Relaxed structures: Cr2Mn3Al

Hydrostatic pressure was applied to Cr2Mn3Al. The atoms and the lattice relaxed at each pressure.

Cr2Mn3Al (P4/mmm), relaxed in PBEsol (VASP):
{"group": "P4/mmm", "cell": {"a": 2.796, "c": 8.505}, "sites": [["Al", "1b", 0, 0, 0.5], ["Cr", "2g", 0, 0, 0.1678], ["Mn", "1c", 0.5, 0.5, 0], ["Mn", "2h", 0.5, 0.5, 0.3157]]}

Cr2Mn3Al (P4/mmm), relaxed in rMS-RPBEl (VASP):
{"group": "P4/mmm", "cell": {"a": 2.803, "c": 8.578}, "sites": [["Al", "1b", 0, 0, 0.5], ["Cr", "2g", 0, 0, 0.1681], ["Mn", "1c", 0.5, 0.5, 0], ["Mn", "2h", 0.5, 0.5, 0.3144]]}

Cr2Mn3Al (P4/mmm), at 2.5 GPa, relaxed in r2SCAN (VASP):
{"group": "P4/mmm", "cell": {"a": 2.798, "c": 8.494}, "sites": [["Al", "1b", 0, 0, 0.5], ["Cr", "2g", 0, 0, 0.1687], ["Mn", "1c", 0.5, 0.5, 0], ["Mn", "2h", 0.5, 0.5, 0.3161]]}

Cr2Mn3Al (P4/mmm), at 2.5 GPa, relaxed in PBEsol (VASP):
{"group": "P4/mmm", "cell": {"a": 2.787, "c": 8.474}, "sites": [["Al", "1b", 0, 0, 0.5], ["Cr", "2g", 0, 0, 0.1679], ["Mn", "1c", 0.5, 0.5, 0], ["Mn", "2h", 0.5, 0.5, 0.3161]]}

Cr2Mn3Al (P4/mmm), at 2.5 GPa, relaxed in rMS-RPBEl (VASP):
{"group": "P4/mmm", "cell": {"a": 2.794, "c": 8.548}, "sites": [["Al", "1b", 0, 0, 0.5], ["Cr", "2g", 0, 0, 0.168], ["Mn", "1c", 0.5, 0.5, 0], ["Mn", "2h", 0.5, 0.5, 0.3146]]}

Cr2Mn3Al (P4/mmm), at 5 GPa, relaxed in r2SCAN (VASP):
{"group": "P4/mmm", "cell": {"a": 2.79, "c": 8.465}, "sites": [["Al", "1b", 0, 0, 0.5], ["Cr", "2g", 0, 0, 0.1688], ["Mn", "1c", 0.5, 0.5, 0], ["Mn", "2h", 0.5, 0.5, 0.3165]]}

Cr2Mn3Al (P4/mmm), at 5 GPa, relaxed in PBEsol (VASP):
{"group": "P4/mmm", "cell": {"a": 2.779, "c": 8.445}, "sites": [["Al", "1b", 0, 0, 0.5], ["Cr", "2g", 0, 0, 0.168], ["Mn", "1c", 0.5, 0.5, 0], ["Mn", "2h", 0.5, 0.5, 0.3166]]}

Cr2Mn3Al (P4/mmm), at 5 GPa, relaxed in rMS-RPBEl (VASP):
{"group": "P4/mmm", "cell": {"a": 2.786, "c": 8.517}, "sites": [["Al", "1b", 0, 0, 0.5], ["Cr", "2g", 0, 0, 0.1681], ["Mn", "1c", 0.5, 0.5, 0], ["Mn", "2h", 0.5, 0.5, 0.3148]]}

Cr2Mn3Al (P4/mmm), at 7.5 GPa, relaxed in r2SCAN (VASP):
{"group": "P4/mmm", "cell": {"a": 2.782, "c": 8.437}, "sites": [["Al", "1b", 0, 0, 0.5], ["Cr", "2g", 0, 0, 0.1688], ["Mn", "1c", 0.5, 0.5, 0], ["Mn", "2h", 0.5, 0.5, 0.3169]]}

Cr2Mn3Al (P4/mmm), at 7.5 GPa, relaxed in PBEsol (VASP):
{"group": "P4/mmm", "cell": {"a": 2.771, "c": 8.417}, "sites": [["Al", "1b", 0, 0, 0.5], ["Cr", "2g", 0, 0, 0.1681], ["Mn", "1c", 0.5, 0.5, 0], ["Mn", "2h", 0.5, 0.5, 0.3169]]}

Cr2Mn3Al (P4/mmm), at 7.5 GPa, relaxed in rMS-RPBEl (VASP):
{"group": "P4/mmm", "cell": {"a": 2.779, "c": 8.477}, "sites": [["Al", "1b", 0, 0, 0.5], ["Cr", "2g", 0, 0, 0.1684], ["Mn", "1c", 0.5, 0.5, 0], ["Mn", "2h", 0.5, 0.5, 0.3157]]}

Cr2Mn3Al (P4/mmm), at 10 GPa, relaxed in r2SCAN (VASP):
{"group": "P4/mmm", "cell": {"a": 2.774, "c": 8.41}, "sites": [["Al", "1b", 0, 0, 0.5], ["Cr", "2g", 0, 0, 0.1689], ["Mn", "1c", 0.5, 0.5, 0], ["Mn", "2h", 0.5, 0.5, 0.3172]]}

Cr2Mn3Al (P4/mmm), at 10 GPa, relaxed in PBEsol (VASP):
{"group": "P4/mmm", "cell": {"a": 2.764, "c": 8.39}, "sites": [["Al", "1b", 0, 0, 0.5], ["Cr", "2g", 0, 0, 0.1681], ["Mn", "1c", 0.5, 0.5, 0], ["Mn", "2h", 0.5, 0.5, 0.3173]]}

Cr2Mn3Al (P4/mmm), at 10 GPa, relaxed in rMS-RPBEl (VASP):
{"group": "P4/mmm", "cell": {"a": 2.771, "c": 8.442}, "sites": [["Al", "1b", 0, 0, 0.5], ["Cr", "2g", 0, 0, 0.1686], ["Mn", "1c", 0.5, 0.5, 0], ["Mn", "2h", 0.5, 0.5, 0.3165]]}
